Relaxed structures: MgCO3

Films of MgCO3 with (110) faces were cut to different thicknesses. Each has the bulk's composition, and bare surfaces. The in-plane lattice was held at the bulk's, and all atoms relaxed.

MgCO3 (Pnma), relaxed in PBE (VASP):
{"group": "Pnma", "cell": {"a": 5.928, "b": 7.644, "c": 4.383}, "sites": [["C", "4c", 0.1355, 0.25, 0.4958], ["Mg", "4a", 0, 0, 0], ["O", "4c", 0.0497, 0.25, 0.2254], ["O", "8d", 0.1834, 0.1031, 0.631]]}

The (110) surface of MgCO3 (Pnma), 4.7 Å film, relaxed in PBE (VASP):
20
Lattice="4.3831 0 0 0 9.6732 0 0 0 17.3497" pbc="T T F"
O 3.317 1.418 6.479
O 1.976 9.315 6.753
O 2.892 4.234 6.922
C 2.296 0.869 6.991
Mg 4.296 2.805 7.507
C 2.152 4.962 7.607
O 1.537 1.562 7.869
O 0.919 4.669 7.883
O 2.602 6.123 8.151
Mg 2.118 8.051 8.168
Mg 4.31 5.832 9.182
O 0.41 7.761 9.199
O 3.729 2.648 9.48
O 3.11 9.215 9.467
C 4.343 8.921 9.742
Mg 2.105 1.406 9.843
C 0.105 3.342 10.359
O 0.701 9.65 10.427
O 4.168 4.569 10.597
O 1.126 2.793 10.871

The (110) surface of MgCO3 (Pnma), 7.0 Å film, relaxed in PBE (VASP):
30
Lattice="4.3831 0 0 0 9.6732 0 0 0 19.698" pbc="T T F"
O 3.32 1.528 6.435
O 2.072 9.342 6.571
C 2.326 0.893 6.907
O 2.793 4.196 7.173
Mg 4.371 2.871 7.47
O 1.528 1.479 7.827
C 2.185 4.981 7.949
Mg 2.251 7.946 7.875
O 0.961 4.749 8.343
O 2.767 6.102 8.396
O 0.51 7.827 8.867
O 3.175 9.208 9.133
O 3.724 2.494 9.404
C 4.379 8.894 9.43
Mg 2.192 1.195 9.849
Mg 0 6.032 9.849
C 0.004 3.169 10.268
O 0.659 9.569 10.294
O 1.208 2.855 10.565
O 3.873 4.236 10.831
O 1.616 5.961 11.302
O 3.422 7.314 11.355
C 2.198 7.082 11.749
Mg 2.133 4.117 11.823
O 2.855 0.91 11.871
Mg 0.012 9.192 12.228
O 1.59 7.867 12.525
C 2.057 1.496 12.791
O 2.311 2.721 13.127
O 1.063 0.862 13.263

The (110) surface of MgCO3 (Pnma), 9.4 Å film, relaxed in PBE (VASP):
40
Lattice="4.3831 0 0 0 9.6732 0 0 0 22.0463" pbc="T T F"
O 3.339 1.528 6.474
O 2.029 9.382 6.567
C 2.322 0.915 6.918
O 2.77 4.162 7.2
Mg 4.353 2.877 7.543
O 1.531 1.518 7.844
C 2.145 4.966 7.941
Mg 2.234 7.974 7.866
O 0.921 4.724 8.331
O 2.71 6.105 8.352
O 0.447 7.821 8.786
O 3.173 9.264 9.105
C 4.363 8.891 9.395
O 3.817 2.462 9.518
Mg 2.124 1.269 9.802
Mg 4.33 5.976 9.763
O 0.676 9.489 10.29
C 4.374 3.21 10.421
O 1.186 2.937 10.829
O 3.753 4.259 10.875
O 1.561 5.983 11.171
O 3.377 7.305 11.218
C 2.183 7.032 11.625
O 2.868 0.753 11.756
Mg 4.316 8.974 12.245
Mg 2.138 4.266 12.284
O 1.626 7.78 12.529
C 2.171 1.351 12.652
O 0.981 0.978 12.942
O 2.639 2.421 13.26
O 0.518 4.138 13.694
O 3.112 5.518 13.715
C 4.337 5.276 14.106
Mg 0.043 2.268 14.18
O 3.722 8.724 14.202
Mg 2.162 7.365 14.503
O 0.578 6.08 14.846
C 0.13 9.327 15.128
O 4.22 0.861 15.479
O 1.147 8.714 15.572
